CaHe2TiF6 (Fm-3m)

This crystal was built from CaHe2ZrF6 (Fm-3m) by replacing Zr by Ti.

Our DFT code relaxed the cell in r2SCAN, with our DFT code's soft PAW datasets, plane waves to 700 eV, Gaussian smearing of 0.02 eV. That geometry also served for the hybrid HSE06 (our DFT code). A copy was also relaxed with PBEsol (our DFT code) and the machine-learned potential PET-MAD-S 1.6.

Computing times, on virtual CPUs of a shared AMD EPYC server
Method | k-points | One run
r2SCAN (our DFT code) | 6×6×6 | 26 s on 1 CPU
PBEsol (our DFT code) | 6×6×6 | 18 s on 1 CPU
MS2 (GPAW) | 6×6×6 | not given
HSE06 (our DFT code) | 3×3×3 | 38 s on 1 CPU
DD-RSH-CAM (our DFT code) | 3×3×3 | 54 s on 1 CPU
HSE06+BSE (VASP) | 4×4×4 | not given
PET-MAD-S 1.6 | n/a | under 1 s on 1 CPU
One run is the wall time to compute the 10-atom cell from scratch, at fixed geometry with those k-points, plus any analysis of its bands, orbitals and charges, which differs between methods. One run of DD-RSH-CAM (our DFT code) leaves out the run for its permittivity. The time of a method with +BSE in its name includes its semilocal bands and screening, but not the run whose gap it borrows.

Cubic, Fm-3m (No. 225), with a = 8.251 Å
He 8c (1/4, 1/4, 1/4)
F 24e (0, 0, 0.273)
Ca 4a (0, 0, 0)
Ti 4b (0, 0, 1/2)

Ca has 6 F at 2.25 Å; Ti has 6 F at 1.87 Å.

At 0 K, r2SCAN finds no imaginary vibration at the zone centre.

Property | Method and value
Band gap (eV) | r2SCAN gives 5.38, HSE06 gives 7.06, PBEsol gives 4.88
Formation energy (eV/atom) | r2SCAN gives −3.133, PBEsol gives −2.919, PET-MAD-S 1.6 gives −3.088
Volume per atom (Å³) | r2SCAN gives 14.04, PBEsol gives 14.01, PET-MAD-S 1.6 gives 14.32
Mean static permittivity | r2SCAN gives 6.0, PBEsol gives 6.7
Bulk modulus (GPa) | PBEsol gives 61, PET-MAD-S 1.6 gives 56
Mean electronic permittivity | r2SCAN gives 2.09, PBEsol gives 2.20
Shear modulus (GPa) | PBEsol gives 26, PET-MAD-S 1.6 gives 26
Debye temperature from elasticity (K) | PBEsol gives 443, PET-MAD-S 1.6 gives 446

In r2SCAN the gap is direct; the valence edge is mainly F p; the conduction edge is mainly Ti d. The hybrid DD-RSH-CAM in our DFT code disagrees on the band gap, giving 12.03 eV. TASK in the program GPAW has no result, as it didn't converge within the allowed steps. Excitons were added by the Bethe-Salpeter equation (HSE06+BSE, in VASP), on PBEsol bands moved rigidly to the gap of HSE06. In tests, such excitons' binding energies lay up to 35% above those of published calculations. The ions are held still. In a polar crystal their screening weakens the real binding, at times severalfold if it is well under 1 eV. The equation's k-mesh and limited bands can put its refractive index 5% off, or 10% near the absorption edge. HSE06's gap is often 1 to 3 eV too narrow in a wide-gap crystal, and about 1 eV in a thin film, which puts the excitons too low by as much, and an index up to 15% too high. In HSE06+BSE, the lowest direct exciton's binding energy is 3.69 eV, the lowest bright exciton's energy is 4.60 eV and the mean refractive index at 589 nm is 1.57. The binding energy counts from the smallest direct gap, and that exciton is dark or weak.